Hexagonal Sr4Ni3Au6Hg13 from first principles

The starting structure is that of Sr4Au9In13 (P-6m2), with the Au on one of its sites replaced by Ni, and In replaced by Hg.

VASP relaxed the atoms and the lattice in PBE, with PBE PAW potentials (Ni_pv, Sr_sv, Au, Hg), a 520 eV cutoff, Gaussian smearing of 0.1 eV and 3×3×6 k-points along the computed cell's own vectors. The spins are collinear and spin–orbit coupling is left out, so no moment has an orbital part. An atom's moment is the part within a sphere round it, so the atoms' moments needn't add up to the cell's.

Computing times, on virtual CPUs of a shared server
Method | k-points | Work | Runs | Total CPU time
PBE (VASP) | 3×3×6 | 1 cell of 26 atoms, relaxed | 3 | 6.2 h
A total includes any relaxation, mostly from another method's geometry, and further runs for band edges, spin states, other properties or references, whose cells and meshes can differ.

The PBE formation energy is against the pure elements, each relaxed by the same method, and has no fitted corrections. In a test on known compounds, such values lay typically 0.05 eV per atom from measured enthalpies, and over 0.18 in one case of ten. It doesn't show whether the crystal is stable against other compounds.

The crystal is hexagonal, P-6m2 (No. 187), with a = 12.927 Å, c = 4.336 Å. These and the sites are of the conventional cell, and the computed one has 26 atoms.

Element | Site | Position | Spin moment in PBE (μB)
Ni | 3j | 0.2058, 0.6029, 0 | 0.00
Sr | 3k | 0.5445, 0.0890, 1/2 | 0.00
Sr | 1a | 0, 0, 0 | 0.00
Au | 3j | 0.4231, 0.2115, 0 | 0.00
Au | 3k | 0.1207, 0.2413, 1/2 | 0.00
Hg | 6l | 0.0489, 0.3647, 0 | 0.00
Hg | 3k | 0.2521, 0.5041, 1/2 | 0.00
Hg | 3k | 0.2590, 0.1295, 1/2 | 0.00
Hg | 1e | 2/3, 1/3, 0 | 0.00

Net spin moment of the 26-atom cell: PBE gives 0.00 μB
Formation energy: PBE gives −0.229 eV/atom
Volume: PBE gives 24.14 Å³ per atom

In PBE the state given has no atom with a moment of 0.1 μB or more, and no gap or one of under 0.1 eV. Its spins started with sizes of 1.5 μB on Ni. The crystal was first relaxed from a start with parallel spins, and one other pattern of signs was then tried at that geometry. That ended with much the same moments as the first. An order that wasn't tried may lie lower. The relaxation kept the symmetry of the atoms and their starting spins. Any distortions of under 0.02 Å were then averaged out.